Relaxed structures: In3B2P2As3

In In3B2P2As3, one As atom in 9 (next to 1 B) was replaced by Si or Te. All runs used one cell of 30 atoms, in which the atoms and the lattice relaxed.

In3B2P2As3 (Cm), relaxed in r2SCAN:
{"group": "Cm", "cell": {"a": 20.721, "b": 3.817, "c": 5.386, "beta": 104.9}, "sites": [["As", "2a", 0.0192, 0, 0.961], ["As", "2a", 0.1825, 0, 0.2433], ["As", "2a", 0.4005, 0, 0.3366], ["B", "2a", 0.112, 0, 0.8751], ["B", "2a", 0.1894, 0.5, 0.4752], ["In", "2a", 0.0211, 0.5, 0.2816], ["In", "2a", 0.2823, 0, 0.0294], ["In", "2a", 0.3958, 0.5, 0.6462], ["P", "2a", 0.1198, 0.5, 0.6755], ["P", "2a", 0.2778, 0.5, 0.7261]]}

In3B2P2As3 (started in Cm), relaxed in PBEsol (doubtful: it relaxed to a cell whose proportions differ from the given one's by over 8%):
30
Lattice="-1.4415 -3.7463 5.1282 1.4416 -7.4906 -5.1266 10.386 1.8726 0.1846" pbc="T T T"
As 11.351 -5.621 -4.724
B 9.299 -5.618 -4.332
P 5.676 -7.493 -3.616
In 3.116 -7.486 -3.306
P 8.856 -3.745 -3.343
B 7.147 -7.491 -2.308
B 7.147 -3.745 -2.309
As 2.537 -9.358 -1.651
As 2.537 -5.613 -1.651
In 10.341 -7.495 -1.297
In 10.341 -3.75 -1.298
As 6.973 -5.618 -1.135
As 6.973 -1.873 -1.136
In 4.588 -9.367 -0.089
In 4.588 -5.621 -0.09
In 4.588 -1.875 -0.09
As 9.909 -5.622 0.404
As 9.909 -1.876 0.403
B 7.857 -5.618 0.796
B 7.857 -1.873 0.795
P 4.235 -7.493 1.512
P 4.235 -3.748 1.511
In 1.674 -7.486 1.821
In 1.674 -3.741 1.821
P 7.415 -3.746 1.785
P 7.415 0 1.784
B 5.706 -3.746 2.819
As 1.096 -5.613 3.477
In 8.9 -3.75 3.83
As 5.531 -1.873 3.992

In3B2P2As3 (started in Cm), relaxed in r2SCAN+D3(BJ)-ATM:
30
Lattice="-1.4527 -3.7977 5.1656 1.4524 -7.5943 -5.1648 10.331 1.899 0.1483" pbc="T T T"
As 11.331 -5.696 -4.818
B 9.286 -5.695 -4.402
P 5.646 -7.595 -3.682
P 8.837 -3.797 -3.377
In 3.095 -7.594 -3.312
B 7.107 -7.594 -2.358
B 7.108 -3.797 -2.359
As 2.543 -9.492 -1.705
As 2.543 -5.695 -1.705
In 10.303 -7.595 -1.316
In 10.304 -3.798 -1.316
As 6.917 -5.696 -1.162
As 6.917 -1.898 -1.162
In 4.544 -9.494 -0.091
In 4.544 -5.696 -0.091
In 4.544 -1.899 -0.092
As 9.878 -5.696 0.347
As 9.878 -1.899 0.347
B 7.834 -5.696 0.764
B 7.834 -1.898 0.764
P 4.193 -7.595 1.483
P 4.193 -3.798 1.483
P 7.384 -3.797 1.788
P 7.384 0 1.788
In 1.642 -7.594 1.853
In 1.643 -3.797 1.853
B 5.655 -3.797 2.807
As 1.091 -5.695 3.46
In 8.851 -3.798 3.849
As 5.465 -1.899 4.003

In3B2P2As3 (started in Cm), relaxed in HSE06:
30
Lattice="-1.4573 -3.8037 5.1808 1.4571 -7.6066 -5.1804 10.328 1.902 0.1386" pbc="T T T"
As 11.33 -5.705 -4.847
B 9.285 -5.705 -4.422
P 5.65 -7.607 -3.7
P 8.839 -3.803 -3.398
In 3.096 -7.606 -3.319
B 7.11 -7.607 -2.368
B 7.11 -3.803 -2.368
As 2.546 -9.508 -1.717
As 2.546 -5.704 -1.717
In 10.299 -7.607 -1.328
In 10.299 -3.803 -1.328
As 6.917 -5.705 -1.175
As 6.917 -1.902 -1.175
In 4.544 -9.509 -0.09
In 4.544 -5.705 -0.09
In 4.544 -1.902 -0.091
As 9.873 -5.705 0.334
As 9.873 -1.902 0.334
B 7.828 -5.705 0.759
B 7.828 -1.901 0.758
P 4.193 -7.607 1.481
P 4.193 -3.804 1.481
P 7.381 -3.803 1.782
P 7.382 0 1.782
In 1.639 -7.607 1.862
In 1.639 -3.803 1.862
B 5.652 -3.803 2.812
As 1.089 -5.705 3.464
In 8.842 -3.804 3.853
As 5.46 -1.902 4.006

In3B2P2As3 (started in Cm), relaxed in HISS:
30
Lattice="-1.4527 -3.7891 5.1627 1.4517 -7.5755 -5.1611 10.2572 1.895 0.1277" pbc="T T T"
As 11.265 -5.683 -4.846
B 9.23 -5.681 -4.411
P 5.608 -7.577 -3.699
P 8.788 -3.787 -3.383
In 3.075 -7.571 -3.309
B 7.057 -7.576 -2.362
B 7.057 -3.787 -2.362
As 2.535 -9.464 -1.724
As 2.535 -5.676 -1.725
In 10.241 -7.578 -1.326
In 10.241 -3.79 -1.327
As 6.859 -5.682 -1.17
As 6.86 -1.894 -1.171
In 4.502 -9.472 -0.093
In 4.502 -5.684 -0.093
In 4.503 -1.896 -0.094
As 9.813 -5.684 0.316
As 9.813 -1.896 0.315
B 7.777 -5.682 0.751
B 7.778 -1.894 0.751
P 4.156 -7.578 1.463
P 4.156 -3.79 1.462
P 7.336 -3.788 1.779
P 7.336 0 1.779
In 1.622 -7.572 1.853
In 1.623 -3.784 1.852
B 5.605 -3.788 2.8
As 1.083 -5.677 3.438
In 8.789 -3.791 3.836
As 5.407 -1.894 3.991

Si substituting for As (next to 1 B) in In3B2P2As3 (Cm), 1 in 9, relaxed in r2SCAN:
30
Lattice="-1.4646 -3.7401 5.2365 1.4646 -7.478 -5.2353 10.3589 1.8697 0.1346" pbc="T T T"
Si 11.315 -5.609 -4.863
B 9.325 -5.608 -4.453
P 5.643 -7.477 -3.717
In 3.06 -7.482 -3.48
P 8.862 -3.737 -3.425
B 7.124 -7.487 -2.404
B 7.132 -3.732 -2.388
As 2.553 -9.287 -1.703
As 2.572 -5.643 -1.729
In 10.338 -7.578 -1.378
In 10.362 -3.728 -1.369
As 6.938 -5.613 -1.183
As 6.939 -1.864 -1.183
In 4.574 -9.365 -0.102
In 4.562 -5.607 -0.096
In 4.558 -1.856 -0.099
As 9.904 -5.638 0.327
As 9.913 -1.843 0.354
B 7.849 -5.612 0.764
B 7.85 -1.862 0.76
P 4.216 -7.486 1.505
P 4.207 -3.734 1.509
P 7.409 -3.748 1.793
P 7.391 0.008 1.798
In 1.657 -7.504 1.854
In 1.655 -3.712 1.916
B 5.676 -3.737 2.835
As 1.087 -5.637 3.507
In 8.87 -3.653 3.871
As 5.484 -1.87 4.056

Si substituting for As (next to 1 B) in In3B2P2As3 (Cm), 1 in 9, relaxed in PBEsol (doubtful: it relaxed to a cell whose proportions differ from the given one's by over 8%):
30
Lattice="-1.4493 -3.6709 5.1852 1.4499 -7.3366 -5.1816 10.3786 1.8342 0.1682" pbc="T T T"
Si 11.297 -5.51 -4.755
B 9.305 -5.499 -4.367
P 5.651 -7.341 -3.643
In 3.077 -7.347 -3.489
P 8.855 -3.665 -3.378
B 7.135 -7.343 -2.346
B 7.15 -3.662 -2.332
As 2.565 -5.543 -1.692
As 2.532 -9.064 -1.617
In 10.334 -7.453 -1.363
In 10.371 -3.646 -1.342
As 6.966 -5.506 -1.151
As 6.973 -1.831 -1.15
In 4.614 -9.196 -0.103
In 4.581 -5.493 -0.097
In 4.586 -1.83 -0.102
As 9.898 -5.539 0.367
As 9.915 -1.799 0.421
B 7.846 -5.51 0.791
B 7.848 -1.829 0.788
P 4.251 -7.348 1.525
P 4.223 -3.661 1.546
In 1.689 -7.371 1.786
P 7.411 -3.68 1.783
P 7.388 0.008 1.787
In 1.67 -3.624 1.924
B 5.707 -3.67 2.84
As 1.09 -5.561 3.509
In 8.89 -3.587 3.836
As 5.542 -1.836 4.036

Si substituting for As (next to 1 B) in In3B2P2As3 (Cm), 1 in 9, relaxed in r2SCAN+D3(BJ)-ATM:
30
Lattice="-1.4583 -3.72 5.2154 1.4582 -7.4377 -5.2141 10.3307 1.8598 0.1386" pbc="T T T"
Si 11.281 -5.579 -4.834
B 9.294 -5.578 -4.428
P 5.624 -7.437 -3.696
In 3.053 -7.442 -3.469
P 8.835 -3.717 -3.409
B 7.103 -7.447 -2.387
B 7.112 -3.712 -2.373
As 2.542 -9.234 -1.688
As 2.563 -5.61 -1.719
In 10.307 -7.54 -1.373
In 10.333 -3.706 -1.364
As 6.922 -5.582 -1.175
As 6.922 -1.854 -1.175
In 4.564 -9.316 -0.104
In 4.551 -5.576 -0.098
In 4.547 -1.846 -0.101
As 9.876 -5.608 0.332
As 9.886 -1.832 0.36
B 7.826 -5.583 0.767
B 7.827 -1.852 0.763
P 4.206 -7.446 1.503
P 4.196 -3.713 1.508
In 1.656 -7.464 1.838
P 7.388 -3.728 1.787
P 7.369 0.009 1.793
In 1.653 -3.69 1.906
B 5.662 -3.716 2.83
As 1.084 -5.609 3.496
In 8.848 -3.633 3.855
As 5.474 -1.86 4.043

Si substituting for As (next to 1 B) in In3B2P2As3 (Cm), 1 in 9, relaxed in HSE06:
30
Lattice="-1.4623 -3.7224 5.2279 1.4621 -7.4415 -5.226 10.3366 1.8609 0.1326" pbc="T T T"
Si 11.287 -5.582 -4.845
B 9.296 -5.579 -4.444
P 5.636 -7.441 -3.711
In 3.061 -7.445 -3.47
P 8.841 -3.72 -3.424
B 7.111 -7.45 -2.392
B 7.119 -3.715 -2.378
As 2.547 -9.24 -1.695
As 2.565 -5.616 -1.722
In 10.315 -7.546 -1.389
In 10.336 -3.711 -1.371
As 6.927 -5.586 -1.184
As 6.928 -1.854 -1.186
In 4.57 -9.319 -0.101
In 4.555 -5.581 -0.094
In 4.552 -1.848 -0.101
As 9.877 -5.619 0.327
As 9.886 -1.827 0.352
B 7.826 -5.587 0.763
B 7.826 -1.852 0.757
P 4.208 -7.451 1.505
P 4.201 -3.715 1.507
In 1.654 -7.47 1.85
P 7.391 -3.728 1.781
P 7.371 0.007 1.787
In 1.654 -3.691 1.912
B 5.666 -3.718 2.836
As 1.083 -5.609 3.5
In 8.849 -3.631 3.851
As 5.477 -1.861 4.046

Si substituting for As (next to 1 B) in In3B2P2As3 (Cm), 1 in 9, relaxed in HISS:
30
Lattice="-1.4582 -3.7104 5.2111 1.4582 -7.4179 -5.2093 10.2664 1.8549 0.1206" pbc="T T T"
Si 11.227 -5.565 -4.839
B 9.242 -5.563 -4.436
P 5.597 -7.418 -3.711
In 3.045 -7.42 -3.443
P 8.789 -3.708 -3.411
B 7.061 -7.428 -2.386
B 7.066 -3.703 -2.374
As 2.539 -9.226 -1.707
As 2.551 -5.589 -1.726
In 10.258 -7.522 -1.391
In 10.274 -3.701 -1.37
As 6.871 -5.569 -1.182
As 6.869 -1.847 -1.185
In 4.528 -9.29 -0.103
In 4.516 -5.564 -0.098
In 4.508 -1.839 -0.106
As 9.818 -5.604 0.31
As 9.825 -1.818 0.329
B 7.774 -1.844 0.748
B 7.776 -5.57 0.755
P 4.171 -7.427 1.485
P 4.167 -3.702 1.484
In 1.641 -7.448 1.842
P 7.345 -3.714 1.776
P 7.325 0.006 1.784
In 1.642 -3.681 1.889
B 5.618 -3.704 2.823
As 1.08 -5.587 3.464
In 8.799 -3.618 3.829
As 5.423 -1.856 4.032
